Relaxed structures: InGaSSe

A uniaxial stress strained a sheet of InGaSSe in its plane, at right angles to a shortest lattice vector. Positive strain is tensile. The atoms and the rest of the lattice relaxed, so that the only stress is the imposed one.

A sheet of InGaSSe, +1.2% uniaxial strain in its plane, at right angles to a shortest lattice vector, relaxed in PBE (GPAW):
4
Lattice="0 3.8358 0 -3.3669 -1.9179 0 0 0 18.0311" pbc="T T F"
Se -0.005 0 6.507
In -2.237 0 7.895
Ga -2.244 0 10.539
S -0.004 0 11.537

A sheet of InGaSSe, +2.4% uniaxial strain in its plane, at right angles to a shortest lattice vector, relaxed in PBE (GPAW):
4
Lattice="0 3.8254 0 -3.4068 -1.9127 0 0 0 18.0311" pbc="T T F"
Se -0.01 0 6.516
In -2.255 0 7.894
Ga -2.27 0 10.539
S -0.007 0 11.528

A sheet of InGaSSe, +4.8% uniaxial strain in its plane, at right angles to a shortest lattice vector, relaxed in PBE (GPAW):
4
Lattice="0 3.8072 0 -3.4866 -1.9036 0 0 0 18.0311" pbc="T T F"
Se -0.016 0 6.536
In -2.288 0 7.893
Ga -2.33 0 10.539
S -0.015 0 11.509

A sheet of InGaSSe, +4.8% uniaxial strain in its plane, at right angles to a shortest lattice vector, other dimensions held, relaxed in PBE (GPAW):
4
Lattice="0 3.8416 0 -3.4866 -1.9208 0 0 0 18.0311" pbc="T T F"
Se -0.013 0 6.545
In -2.294 0 7.892
Ga -2.33 0 10.539
S -0.012 0 11.501
